Relaxed structures from a DFT study of interstitial N in La2O3 (P-3m1)

They can include metastable forms and reference structures, such as a clean host or a free molecule. Learned potentials proposed many of the starting structures, and made any amorphous part.

A periodic cell (La24NO36, charge +3), relaxed in HSE06:
61
Lattice="7.8705 0 -6.1266 -3.9353 6.8161 -6.1266 3.9353 6.8161 6.1266" pbc="T T T"
N 4.463 5.84 -9.287
O 5.432 5.704 -8.505
O 2.053 5.574 -8.358
O 4.016 9.099 -8.259
La 2.047 7.878 -7.631
La 6.004 8.101 -7.619
La 3.698 4.359 -7.078
O 5.867 3.518 -6.232
O 7.664 6.83 -6.22
O 7.861 0.003 -6.124
O 0.207 6.779 -6.112
O 3.886 6.785 -6.09
O 1.965 10.205 -6.107
O 6.101 10.243 -6.075
La -1.654 5.809 -5.197
La 5.828 12.586 -4.721
La 7.954 2.208 -4.571
La 5.901 5.684 -4.586
La 0.098 9.134 -4.617
La 3.918 9.07 -4.639
La 7.821 9.075 -4.584
La 3.947 2.182 -4.485
La 1.933 5.74 -4.473
O 3.9 4.492 -4.029
O 7.872 4.521 -3.965
O -1.834 7.92 -4.022
O 3.935 11.38 -4.037
O 5.937 1.141 -3.932
O -0.111 4.672 -3.876
O 1.986 7.978 -3.891
O 5.895 7.952 -3.947
O 8.117 11.594 -3.767
O -0.078 2.312 -2.223
O 5.882 5.663 -2.152
O 9.797 5.716 -2.171
O 3.915 9.089 -2.217
O 0.043 9.152 -2.186
O 7.783 9.166 -2.157
O 3.951 2.238 -2.129
O 1.962 5.689 -2.096
O 2.019 12.552 -2.057
La 4.009 11.33 -1.674
La 1.89 1.251 -1.59
La 9.775 8.005 -1.55
La 3.933 4.522 -1.499
La 7.838 4.55 -1.545
La 5.818 7.929 -1.511
La 1.981 7.97 -1.486
La -0.017 11.419 -1.544
La 0.008 4.512 -1.441
O 1.832 3.428 -0.113
O 3.943 6.876 -0.014
O 5.753 10.218 -0.005
O 7.937 6.85 0.094
O 1.935 10.298 0.082
La 1.954 5.681 1.531
La 5.882 5.724 1.502
La 3.854 9.156 1.502
O 3.928 4.598 2.142
O 1.877 7.951 2.13
O 5.852 7.989 2.181

A periodic cell (La24NO36, charge +2, net moment 1 μB), relaxed in HSE06:
61
Lattice="7.8705 0 -6.1266 -3.9353 6.8161 -6.1266 3.9353 6.8161 6.1266" pbc="T T T"
N 4.48 5.881 -9.236
O 5.614 5.67 -8.517
O 1.93 5.619 -8.312
O 4.003 9.112 -8.243
La 5.98 8.048 -7.658
La 2.027 7.898 -7.639
La 3.741 4.411 -7.24
O 5.855 3.494 -6.198
O 7.681 6.791 -6.238
O 0.105 6.819 -6.075
O 3.891 6.774 -6.095
O 1.975 10.224 -6.108
O 6.089 10.277 -6.049
La -1.732 5.795 -5.027
La 7.938 2.226 -4.571
La 5.896 5.686 -4.588
La 0.088 9.134 -4.625
La 3.931 9.083 -4.629
La 7.835 9.114 -4.57
La 5.848 12.567 -4.633
La 3.946 2.216 -4.52
La 1.948 5.724 -4.519
O 3.91 4.512 -3.986
O 7.859 4.527 -3.96
O -1.844 7.994 -4.011
O 5.908 7.961 -3.958
O 3.926 11.367 -4.012
O 5.928 1.158 -3.929
O -0.042 4.61 -3.928
O 1.987 7.973 -3.914
O 8.075 11.527 -3.717
O -0.066 2.291 -2.22
O 9.806 5.712 -2.181
O 0.034 9.143 -2.177
O 3.916 9.079 -2.204
O 7.803 9.122 -2.151
O 3.949 2.251 -2.134
O 1.951 5.692 -2.13
O 5.889 5.675 -2.148
O 1.985 12.55 -2.117
La 1.912 1.227 -1.583
La 3.944 11.329 -1.617
La -0.006 4.517 -1.496
La 3.921 4.538 -1.517
La 7.845 4.564 -1.533
La 5.839 7.939 -1.517
La 1.966 7.959 -1.498
La 9.789 7.984 -1.537
La -0.02 11.412 -1.545
O 1.834 3.45 -0.116
O 0.002 0.006 -0.005
O 3.928 6.863 -0.021
O 5.826 10.211 -0.031
O 1.954 10.298 0.041
O 7.938 6.824 0.085
La 1.945 5.676 1.521
La 5.891 5.712 1.516
La 3.873 9.134 1.499
O 3.919 4.593 2.135
O 1.885 7.953 2.115
O 5.865 7.991 2.164

A periodic cell (La24NO36, charge +1, net moment 2 μB), relaxed in HSE06:
61
Lattice="7.8705 0 -6.1266 -3.9353 6.8161 -6.1266 3.9353 6.8161 6.1266" pbc="T T T"
O 5.834 5.735 -8.401
O 1.925 5.633 -8.33
O 3.869 9.06 -8.278
La 3.914 4.57 -7.695
La 1.894 7.911 -7.654
La 5.868 7.976 -7.671
O 5.991 3.411 -6.198
O -0.022 6.838 -6.198
O 3.943 6.787 -6.17
O 5.919 10.186 -6.216
O 1.906 10.168 -6.144
La 3.9 2.212 -4.686
La 2.013 5.597 -4.668
La -2.018 5.745 -4.71
La 5.99 5.667 -4.679
La 3.971 9.008 -4.641
La 7.901 9.111 -4.64
La 5.85 12.454 -4.65
La 7.758 2.226 -4.526
La 0.135 8.96 -4.534
O 4.015 4.514 -4.058
O -0.047 4.581 -4.068
O 5.86 1.072 -3.988
O 5.956 7.943 -4.001
O -1.981 8.033 -3.989
O 3.92 11.282 -4.03
O 7.845 11.369 -4.025
O 7.902 4.537 -3.882
O 2.052 7.839 -3.94
O 3.907 2.231 -2.31
O 1.948 12.377 -2.273
O 0.088 2.31 -2.23
O 1.995 5.547 -2.223
O 5.954 5.692 -2.212
O 0.06 8.988 -2.151
O 3.971 9.026 -2.184
O 7.9 9.113 -2.177
O 9.883 5.724 -2.133
La 1.968 0.966 -1.689
La 4.062 4.534 -1.683
La -0.121 4.61 -1.689
La 5.968 7.944 -1.555
La 3.914 11.279 -1.566
La 7.915 4.546 -1.518
La 2.031 7.831 -1.5
La 9.907 8.01 -1.504
La -0.006 11.266 -1.542
N 2.428 3.097 -0.203
O 0.074 0.043 -0.047
O 0.035 6.744 -0.004
O 3.877 6.736 -0.027
O 7.877 6.792 -0.037
O 1.966 10.196 -0.043
O 5.902 10.195 0.006
O 1.409 3.733 0.157
La 5.848 5.569 1.42
La 3.956 9.112 1.459
La 1.978 5.791 1.612
O 3.859 4.447 2.142
O 5.875 7.85 2.057
O 1.997 8.014 2.191

A periodic cell (La24NO36, net moment 1 μB), relaxed in HSE06:
61
Lattice="7.8705 0 -6.1266 -3.9353 6.8161 -6.1266 3.9353 6.8161 6.1266" pbc="T T T"
O 5.913 5.678 -8.286
O 3.978 9.15 -8.264
O 1.933 5.668 -8.206
La 3.954 4.533 -7.597
La 5.918 7.94 -7.612
La 2.04 7.974 -7.641
O 0.038 6.944 -6.153
O 2.007 3.417 -6.119
O 5.989 3.439 -6.11
O 3.972 6.865 -6.129
O 2.008 10.225 -6.129
O 5.901 10.24 -6.082
O 7.571 13.001 -6.022
La 4.053 2.28 -4.668
La -2.016 5.724 -4.603
La 2.004 5.677 -4.636
La 5.951 5.721 -4.607
La 0.023 9.028 -4.642
La 3.947 9.078 -4.586
La 7.916 9.106 -4.57
La 7.945 2.4 -4.541
La 5.798 12.4 -4.471
O -0.019 4.614 -4.054
O 6.015 1.092 -3.998
O 3.987 4.566 -4.007
O 7.91 4.625 -3.934
O 2.014 7.932 -3.947
O -1.943 7.965 -3.858
O 5.941 7.988 -3.92
O 3.85 11.314 -3.846
O 7.862 11.317 -3.821
O 0.058 2.345 -2.315
O 4.074 2.326 -2.268
O 1.999 5.653 -2.201
O 5.932 5.711 -2.168
O 9.901 5.694 -2.24
O 0.039 9.011 -2.186
O 7.952 9.045 -2.08
O 3.957 9.081 -2.102
O 1.92 12.553 -2.134
La 2.108 1.254 -1.63
La 0.012 4.555 -1.556
La 0.011 11.23 -1.606
La 3.992 4.566 -1.535
La 7.923 4.606 -1.481
La 1.992 7.916 -1.512
La 9.952 7.947 -1.535
La 5.935 7.968 -1.488
La 3.878 11.369 -1.447
N 0.355 0.521 -0.074
O 2.019 3.392 -0.038
O 7.911 6.698 0.048
O 0.035 6.814 0.001
O 3.961 6.776 0.003
O 1.935 10.225 -0.023
La 2.017 5.708 1.493
La 5.896 5.683 1.517
La 3.984 9.126 1.47
O 3.959 4.491 2.13
O 5.992 7.982 2.083
O 2.017 7.974 2.154

A periodic cell (La24NO36, charge -1), relaxed in HSE06:
61
Lattice="7.8705 0 -6.1266 -3.9353 6.8161 -6.1266 3.9353 6.8161 6.1266" pbc="T T T"
O 5.912 5.696 -8.258
O 3.964 9.104 -8.293
O 1.964 5.661 -8.181
La 3.964 4.516 -7.598
La 1.986 7.994 -7.63
La 5.926 7.991 -7.615
O 2.015 3.418 -6.114
O 6.016 3.362 -6.119
O 3.98 6.882 -6.083
O 0.067 6.96 -6.137
O 1.978 10.214 -6.13
O 5.836 10.158 -6.054
O 7.344 13.231 -5.802
La 1.993 5.721 -4.654
La 4.005 2.285 -4.643
La 7.888 2.264 -4.61
La -2.021 5.725 -4.607
La 5.969 5.688 -4.607
La 3.975 9.035 -4.583
La 0.017 9.102 -4.603
La 7.911 9.088 -4.557
La 5.789 12.397 -4.459
O -0.015 4.643 -4.057
O 7.918 4.527 -3.974
O 3.979 4.585 -4.032
O 5.905 1.129 -3.902
O 5.966 7.944 -3.893
O -1.944 7.973 -3.896
O 1.982 7.966 -3.921
O 3.892 11.233 -3.868
O 7.878 11.284 -3.817
O 0.054 2.41 -2.338
O 4.028 2.362 -2.259
O 2.09 12.494 -2.282
O 1.984 5.695 -2.224
O 5.958 5.671 -2.186
O 9.883 5.691 -2.217
O 3.97 9.041 -2.07
O 7.955 9.031 -2.077
O 0.032 9.129 -2.131
La 2.071 1.195 -1.612
La 0.026 4.578 -1.562
La 3.964 4.578 -1.541
La 7.937 4.553 -1.508
La 1.968 7.948 -1.511
La 5.958 7.921 -1.47
La 10.015 7.942 -1.528
La 3.918 11.339 -1.463
La 0.099 11.452 -1.519
N 0.459 0.287 -0.394
O 2.066 3.49 -0.021
O 3.954 6.741 -0.032
O 0.035 6.825 0
O 1.947 10.338 -0.006
O 7.856 6.663 0.058
La 2.024 5.671 1.494
La 5.94 5.655 1.487
La 3.99 9.141 1.468
O 2.031 7.973 2.127
O 5.953 7.978 2.055
O 3.971 4.552 2.184

A periodic cell (La24NO36, charge -2, net moment 1 μB), relaxed in HSE06:
61
Lattice="7.8705 0 -6.1266 -3.9353 6.8161 -6.1266 3.9353 6.8161 6.1266" pbc="T T T"
O 5.935 5.632 -8.179
O 1.961 5.675 -8.227
O 4.153 9.036 -8.15
La 2.033 8.045 -7.696
La 3.928 4.567 -7.534
La 6.011 7.883 -7.537
O 3.973 6.776 -6.056
N 1.972 10.204 -6.104
O 5.908 3.377 -6.017
O -0.111 6.671 -5.979
O 6.078 10.163 -5.984
La 1.872 5.688 -4.593
La 3.982 9.004 -4.589
La -0.066 9.055 -4.589
La 5.931 12.365 -4.591
La -1.969 5.646 -4.523
La 7.889 9.062 -4.525
La 4.077 2.252 -4.437
La 7.802 2.362 -4.435
La 5.843 5.538 -4.44
O 5.983 0.944 -4.001
O 3.759 4.533 -4.005
O 7.979 4.669 -4.006
O 1.955 7.944 -3.951
O -1.996 7.909 -3.915
O 5.941 7.908 -3.918
O 3.935 11.308 -3.946
O -0.011 4.508 -3.821
O 7.893 11.324 -3.818
O 5.908 3.381 -2.873
O 0.023 9.066 -2.178
O 3.93 9.075 -2.178
O 1.968 12.456 -2.176
O -0.026 2.235 -2.056
O 9.834 5.632 -2.107
O 1.995 5.657 -2.106
O 7.882 9.097 -2.053
O 3.809 2.077 -2.027
O 5.822 5.854 -2.036
La 4.01 4.408 -1.572
La 7.742 4.518 -1.572
La 1.984 7.923 -1.487
La -0.003 11.327 -1.487
La 3.939 11.344 -1.486
La 1.883 1.045 -1.408
La 0.055 4.505 -1.408
La 9.809 7.89 -1.408
La 5.896 8.037 -1.409
O 0.133 6.893 -0.017
O 5.755 10.256 -0.017
O 0.028 13.448 -0.017
O 1.947 3.364 0.066
O 7.87 6.813 0.06
O 3.894 6.949 0.142
O 1.974 10.196 0.07
La 2.052 5.725 1.534
La 5.939 5.718 1.538
La 3.937 9.072 1.602
O 3.966 4.525 2.179
O 5.912 7.963 2.209
O 1.975 7.945 2.307

A periodic cell (La24NO36, charge -3), relaxed in HSE06:
61
Lattice="7.8705 0 -6.1266 -3.9353 6.8161 -6.1266 3.9353 6.8161 6.1266" pbc="T T T"
O 5.946 5.644 -8.178
O 1.979 5.686 -8.211
O 4.161 9.052 -8.168
La 2.05 8.102 -7.682
La 6.023 7.897 -7.553
La 3.936 4.579 -7.529
O 5.908 3.381 -6.074
O 3.975 6.786 -6.072
O -0.11 6.652 -5.982
N 1.972 10.203 -6.037
O 6.091 10.171 -5.984
La 1.87 5.676 -4.577
La 0.013 9.1 -4.605
La 3.905 9.051 -4.604
La 5.943 12.368 -4.576
La -1.957 5.659 -4.52
La 7.872 9.065 -4.521
La 4.079 2.241 -4.446
La 7.812 2.369 -4.446
La 5.832 5.542 -4.449
O 5.997 0.94 -4.034
O 3.749 4.525 -4.033
O 7.976 4.681 -4.034
O -1.982 7.914 -3.912
O 1.957 7.897 -3.908
O 5.929 7.917 -3.913
O 3.976 11.334 -3.905
O -0.01 4.497 -3.812
O 7.903 11.33 -3.81
O 5.908 3.379 -3.012
O 0.045 9.077 -2.171
O 3.91 9.09 -2.169
O 1.965 12.431 -2.169
O -0.023 2.22 -2.053
O 1.995 5.636 -2.085
O 9.815 5.643 -2.087
O 7.868 9.101 -2.052
O 3.82 2.061 -2.042
O 5.804 5.852 -2.05
La 4.051 4.365 -1.555
La 7.684 4.502 -1.555
La 1.988 7.908 -1.473
La -0.019 11.331 -1.473
La 3.95 11.356 -1.471
La 1.89 1.028 -1.424
La 0.061 4.492 -1.402
La 9.795 7.89 -1.402
La 5.878 8.039 -1.425
O 7.86 6.811 0.046
O 0.123 6.91 -0.021
O 5.748 10.242 -0.021
O 0.047 13.446 -0.021
O 1.954 3.358 0.053
O 3.877 6.958 0.142
O 1.974 10.196 0.097
La 5.937 5.628 1.522
La 2.042 5.733 1.55
La 3.942 9.055 1.606
O 3.923 4.547 2.22
O 5.91 7.95 2.214
O 1.965 7.949 2.316

A periodic cell (La24NO36, charge +3), relaxed in DD-RSH-CAM:
61
Lattice="7.8705 0 -6.1266 -3.9353 6.8161 -6.1266 3.9353 6.8161 6.1266" pbc="T T T"
O 3.934 6.817 -12.246
N 4.458 5.847 -9.291
O 5.412 5.719 -8.519
O 2.053 5.575 -8.363
O 4.015 9.1 -8.252
La 2.047 7.872 -7.632
La 6.013 8.109 -7.626
La 3.696 4.358 -7.078
O 5.859 3.542 -6.248
O 7.652 6.821 -6.228
O 0.213 6.777 -6.103
O 3.862 6.774 -6.08
O 1.952 10.203 -6.104
O 6.115 10.24 -6.077
La -1.639 5.802 -5.2
La 5.82 12.592 -4.714
La 7.952 2.203 -4.561
La 5.896 5.681 -4.586
La 0.095 9.14 -4.603
La 3.913 9.062 -4.631
La 7.822 9.063 -4.584
La 3.952 2.187 -4.478
La 1.937 5.737 -4.465
O 3.9 4.491 -4.029
O 7.866 4.521 -3.965
O -1.834 7.918 -4.021
O 5.894 7.947 -3.952
O 3.932 11.375 -4.042
O 5.935 1.143 -3.926
O -0.109 4.674 -3.873
O 1.977 7.977 -3.888
O 8.114 11.616 -3.762
O -0.073 2.302 -2.227
O 5.879 5.663 -2.156
O 9.799 5.71 -2.165
O 3.921 9.085 -2.218
O 0.047 9.161 -2.185
O 7.786 9.176 -2.166
O 3.946 2.232 -2.127
O 1.966 5.697 -2.092
O 2.021 12.549 -2.054
La 4.012 11.331 -1.682
La 1.886 1.241 -1.592
La 7.83 4.551 -1.556
La 9.776 8.006 -1.558
La 0.016 4.499 -1.452
La 3.93 4.517 -1.507
La 5.827 7.93 -1.526
La 1.983 7.976 -1.492
La -0.01 11.423 -1.537
O 1.815 3.426 -0.126
O 3.956 6.884 -0.018
O 5.761 10.211 -0.012
O 7.942 6.851 0.107
O 1.951 10.305 0.088
La 1.953 5.678 1.544
La 5.881 5.721 1.511
La 3.86 9.162 1.508
O 3.926 4.601 2.15
O 1.883 7.947 2.124
O 5.858 7.988 2.184

A periodic cell (La24NO36, charge +2, net moment 1 μB), relaxed in DD-RSH-CAM:
61
Lattice="7.8705 0 -6.1266 -3.9353 6.8161 -6.1266 3.9353 6.8161 6.1266" pbc="T T T"
N 4.478 5.883 -9.234
O 5.595 5.677 -8.536
O 1.922 5.622 -8.321
O 4.004 9.111 -8.236
La 5.987 8.046 -7.665
La 2.027 7.894 -7.641
La 3.737 4.409 -7.245
O 7.668 6.783 -6.25
O 5.839 3.508 -6.216
O 0.104 6.805 -6.065
O 3.872 6.763 -6.092
O 1.962 10.218 -6.105
O 6.107 10.278 -6.041
La -1.722 5.791 -5.02
La 7.937 2.226 -4.56
La 5.896 5.685 -4.597
La 0.089 9.134 -4.61
La 3.926 9.075 -4.626
La 7.835 9.117 -4.569
La 5.843 12.566 -4.633
La 3.951 2.218 -4.515
La 1.958 5.726 -4.511
O 3.914 4.51 -3.978
O 7.859 4.528 -3.954
O -1.845 8 -4.003
O 5.907 7.962 -3.961
O 3.922 11.359 -4.015
O 5.93 1.158 -3.926
O -0.032 4.609 -3.92
O 1.984 7.974 -3.909
O 8.071 11.557 -3.71
O -0.068 2.284 -2.225
O 5.887 5.676 -2.156
O 9.803 5.704 -2.184
O 0.04 9.143 -2.171
O 3.923 9.082 -2.209
O 7.805 9.125 -2.165
O 3.942 2.245 -2.133
O 1.956 5.7 -2.127
O 1.984 12.546 -2.126
La 1.904 1.218 -1.581
La 3.942 11.333 -1.627
La 0.001 4.509 -1.494
La 3.922 4.533 -1.515
La 7.835 4.563 -1.532
La 5.841 7.94 -1.525
La 1.978 7.964 -1.504
La 9.787 7.979 -1.549
La -0.017 11.414 -1.537
O 1.814 3.448 -0.124
O 0.009 0.009 -0.005
O 3.94 6.871 -0.023
O 5.839 10.215 -0.035
O 7.947 6.828 0.091
O 1.969 10.315 0.054
La 1.946 5.675 1.525
La 5.889 5.711 1.514
La 3.879 9.132 1.502
O 3.916 4.592 2.141
O 1.888 7.952 2.109
O 5.872 7.99 2.17

A periodic cell (La24NO36, charge +1, net moment 2 μB), relaxed in DD-RSH-CAM:
61
Lattice="7.8705 0 -6.1266 -3.9353 6.8161 -6.1266 3.9353 6.8161 6.1266" pbc="T T T"
O 5.834 5.732 -8.402
O 1.922 5.631 -8.332
O 3.869 9.062 -8.282
La 3.911 4.575 -7.702
La 1.892 7.908 -7.657
La 5.863 7.975 -7.683
O 5.987 3.4 -6.193
O -0.023 6.841 -6.205
O 3.944 6.788 -6.167
O 5.921 10.186 -6.225
La 3.903 2.209 -4.674
La 2.017 5.597 -4.658
La -2.02 5.748 -4.706
La 5.994 5.666 -4.671
La 3.979 9.002 -4.633
La 7.905 9.12 -4.628
La 5.848 12.452 -4.641
La 7.758 2.228 -4.52
La 0.131 8.959 -4.536
O -0.044 4.582 -4.063
O 5.862 1.071 -3.982
O 4.015 4.514 -4.049
O 5.962 7.944 -4
O -1.984 8.029 -3.988
O 3.923 11.276 -4.028
O 7.845 11.371 -4.021
O 7.899 4.539 -3.878
O 2.05 7.844 -3.942
O 3.91 2.23 -2.307
O 1.952 12.375 -2.277
O 0.086 2.308 -2.23
O 1.997 5.55 -2.228
O 5.952 5.694 -2.213
O 0.057 8.988 -2.159
O 3.977 9.022 -2.188
O 7.901 9.117 -2.179
O 9.884 5.723 -2.144
La 1.975 0.966 -1.696
La 4.064 4.534 -1.684
La -0.119 4.611 -1.692
La 5.976 7.942 -1.564
La -0.004 11.268 -1.555
La 3.914 11.272 -1.574
La 7.917 4.553 -1.527
La 2.035 7.829 -1.507
La 9.908 8.012 -1.51
N 2.39 3.114 -0.194
O 0.075 0.031 -0.045
O 5.836 3.359 -0.017
O 0.032 6.738 -0.005
O 3.871 6.736 -0.031
O 7.882 6.791 -0.039
O 1.97 10.193 -0.042
O 5.906 10.198 0.014
O 1.399 3.737 0.158
La 5.85 5.564 1.426
La 3.954 9.116 1.47
La 1.978 5.792 1.612
O 3.863 4.447 2.14
O 5.876 7.848 2.061
O 1.996 8.014 2.195

A periodic cell (La24NO36, net moment 1 μB), relaxed in DD-RSH-CAM:
61
Lattice="7.8705 0 -6.1266 -3.9353 6.8161 -6.1266 3.9353 6.8161 6.1266" pbc="T T T"
O 5.913 5.678 -8.288
O 3.977 9.149 -8.266
O 1.935 5.67 -8.21
La 3.953 4.533 -7.602
La 5.918 7.94 -7.617
La 2.039 7.974 -7.645
O 0.039 6.947 -6.153
O 2.006 3.417 -6.119
O 5.986 3.439 -6.109
O 3.972 6.865 -6.13
O 2.008 10.225 -6.129
O 5.9 10.239 -6.082
O 7.572 12.999 -6.022
La 4.051 2.281 -4.663
La -2.016 5.721 -4.598
La 2.004 5.678 -4.631
La 5.952 5.721 -4.603
La 0.022 9.029 -4.636
La 3.947 9.078 -4.582
La 7.915 9.105 -4.567
La 7.943 2.402 -4.536
La 5.801 12.403 -4.472
O -0.018 4.613 -4.05
O 6.013 1.095 -3.996
O 3.987 4.567 -4.004
O 7.91 4.625 -3.932
O 2.014 7.933 -3.945
O -1.945 7.964 -3.858
O 5.941 7.988 -3.919
O 3.854 11.315 -3.847
O 7.863 11.316 -3.821
O 0.058 2.343 -2.314
O 4.073 2.327 -2.268
O 1.998 5.653 -2.202
O 5.932 5.711 -2.17
O 9.901 5.694 -2.24
O 0.038 9.013 -2.186
O 7.95 9.045 -2.083
O 3.957 9.08 -2.106
O 1.923 12.552 -2.136
La 2.111 1.253 -1.633
La 0.012 4.554 -1.56
La 0.012 11.232 -1.607
La 3.992 4.567 -1.538
La 7.923 4.605 -1.485
La 1.991 7.917 -1.517
La 9.948 7.947 -1.541
La 5.934 7.968 -1.494
La 3.88 11.369 -1.455
N 0.354 0.517 -0.073
O 2.019 3.39 -0.038
O 7.91 6.696 0.047
O 0.035 6.814 0.001
O 3.961 6.776 0.004
O 1.939 10.225 -0.024
La 2.018 5.708 1.499
La 5.897 5.682 1.521
La 3.985 9.125 1.476
O 3.959 4.493 2.134
O 5.991 7.981 2.086
O 2.017 7.974 2.156

A periodic cell (La24NO36, charge -1), relaxed in DD-RSH-CAM:
61
Lattice="7.8705 0 -6.1266 -3.9353 6.8161 -6.1266 3.9353 6.8161 6.1266" pbc="T T T"
O 5.911 5.696 -8.26
O 3.963 9.104 -8.295
O 1.965 5.661 -8.187
La 3.963 4.516 -7.605
La 1.985 7.994 -7.634
La 5.926 7.992 -7.619
O 2.016 3.418 -6.114
O 6.013 3.361 -6.117
O 3.98 6.882 -6.083
O 0.071 6.961 -6.138
O 1.977 10.214 -6.13
O 5.832 10.155 -6.054
O 7.343 13.229 -5.804
La 4.003 2.285 -4.636
La 7.887 2.266 -4.606
La -2.02 5.724 -4.603
La 1.994 5.722 -4.649
La 5.97 5.688 -4.601
La 3.976 9.034 -4.579
La 0.017 9.102 -4.598
La 7.912 9.087 -4.552
La 5.791 12.399 -4.46
O -0.014 4.644 -4.054
O 7.918 4.528 -3.972
O 3.98 4.585 -4.028
O 5.905 1.129 -3.902
O 5.966 7.944 -3.892
O -1.945 7.973 -3.895
O 1.982 7.966 -3.919
O 3.894 11.233 -3.869
O 7.877 11.284 -3.818
O 0.054 2.411 -2.338
O 4.027 2.362 -2.259
O 2.091 12.493 -2.284
O 1.983 5.695 -2.225
O 5.958 5.671 -2.188
O 9.883 5.691 -2.217
O 3.971 9.04 -2.073
O 7.953 9.032 -2.08
O 0.032 9.128 -2.133
La 2.07 1.193 -1.612
La 0.025 4.579 -1.566
La 3.964 4.578 -1.544
La 7.937 4.553 -1.513
La 1.968 7.948 -1.517
La 5.958 7.92 -1.475
La 10.016 7.942 -1.532
La 3.92 11.338 -1.472
La 0.099 11.452 -1.521
N 0.457 0.284 -0.394
O 2.069 3.494 -0.02
O 3.954 6.74 -0.032
O 0.036 6.825 0
O 1.95 10.34 -0.008
O 7.852 6.66 0.059
La 2.025 5.67 1.499
La 5.941 5.655 1.491
La 3.991 9.142 1.474
O 2.032 7.973 2.13
O 5.951 7.977 2.06
O 3.971 4.553 2.187

A periodic cell (La24NO36, charge -2, net moment 1 μB), relaxed in DD-RSH-CAM:
61
Lattice="7.8705 0 -6.1266 -3.9353 6.8161 -6.1266 3.9353 6.8161 6.1266" pbc="T T T"
O 5.936 5.635 -8.181
O 1.961 5.676 -8.23
O 4.149 9.038 -8.155
La 2.034 8.049 -7.704
La 3.928 4.568 -7.541
La 6.008 7.886 -7.543
O 3.974 6.776 -6.056
N 1.972 10.204 -6.098
O 5.908 3.377 -6.02
O -0.115 6.668 -5.976
O 6.083 10.162 -5.981
La 1.872 5.686 -4.586
La 3.984 9.001 -4.578
La -0.07 9.055 -4.579
La 5.933 12.366 -4.585
La -1.968 5.647 -4.519
La 7.888 9.062 -4.522
La 4.081 2.254 -4.434
La 7.799 2.365 -4.433
La 5.842 5.534 -4.438
O 5.983 0.946 -4
O 3.76 4.533 -4.004
O 7.977 4.668 -4.005
O -1.997 7.909 -3.912
O 1.954 7.941 -3.945
O 5.941 7.907 -3.915
O 3.938 11.309 -3.94
O -0.011 4.507 -3.82
O 7.894 11.324 -3.817
O 5.908 3.381 -2.881
O 0.022 9.067 -2.177
O 3.93 9.073 -2.176
O 1.969 12.457 -2.175
O -0.024 2.233 -2.058
O 9.833 5.633 -2.11
O 1.995 5.656 -2.109
O 7.879 9.096 -2.056
O 3.812 2.079 -2.033
O 5.822 5.85 -2.041
La 4.012 4.405 -1.58
La 7.739 4.518 -1.58
La 1.982 7.922 -1.489
La -0.003 11.33 -1.489
La 3.941 11.343 -1.488
La 1.887 1.047 -1.414
La 0.056 4.504 -1.416
La 9.808 7.89 -1.416
La 5.895 8.033 -1.415
O 0.136 6.897 -0.019
O 5.75 10.257 -0.019
O 0.029 13.443 -0.019
O 1.947 3.363 0.066
O 7.869 6.813 0.06
O 3.892 6.953 0.145
O 1.974 10.196 0.07
La 2.051 5.726 1.541
La 5.941 5.721 1.549
La 3.937 9.07 1.606
O 3.964 4.527 2.184
O 5.912 7.963 2.212
O 1.974 7.945 2.308

A periodic cell (La24NO36, charge -3), relaxed in DD-RSH-CAM:
61
Lattice="7.8705 0 -6.1266 -3.9353 6.8161 -6.1266 3.9353 6.8161 6.1266" pbc="T T T"
O 5.947 5.646 -8.18
O 1.981 5.684 -8.213
O 4.159 9.054 -8.173
La 2.052 8.104 -7.689
La 6.022 7.9 -7.56
La 3.937 4.58 -7.535
O 5.908 3.381 -6.076
O 3.976 6.786 -6.072
O -0.113 6.647 -5.98
N 1.972 10.203 -6.035
O 6.097 10.171 -5.982
La 1.87 5.673 -4.57
La 3.905 9.049 -4.594
La 0.012 9.102 -4.596
La 5.945 12.37 -4.569
La -1.956 5.66 -4.516
La 7.87 9.065 -4.518
La 4.082 2.241 -4.444
La 7.811 2.372 -4.443
La 5.831 5.539 -4.446
O 5.997 0.942 -4.033
O 3.751 4.523 -4.033
O 7.973 4.68 -4.034
O -1.983 7.913 -3.91
O 1.956 7.893 -3.903
O 5.931 7.916 -3.91
O 3.979 11.335 -3.9
O -0.01 4.496 -3.81
O 7.903 11.33 -3.809
O 5.908 3.379 -3.014
O 0.045 9.078 -2.171
O 3.909 9.089 -2.168
O 1.966 12.431 -2.168
O -0.021 2.218 -2.055
O 1.993 5.636 -2.087
O 9.816 5.645 -2.089
O 5.803 5.849 -2.055
O 7.865 9.1 -2.054
O 3.823 2.062 -2.048
La 4.052 4.362 -1.563
La 7.681 4.502 -1.563
La 1.986 7.907 -1.474
La -0.019 11.334 -1.474
La 3.952 11.356 -1.473
La 1.894 1.028 -1.431
La 0.061 4.49 -1.408
La 9.793 7.891 -1.409
La 5.876 8.036 -1.431
O 7.859 6.812 0.046
O 0.124 6.913 -0.023
O 5.743 10.242 -0.023
O 0.049 13.443 -0.023
O 1.953 3.357 0.053
O 3.874 6.963 0.144
O 1.974 10.196 0.099
La 5.939 5.629 1.532
La 2.039 5.734 1.557
La 3.942 9.053 1.609
O 3.92 4.55 2.225
O 5.909 7.952 2.216
O 1.964 7.95 2.317
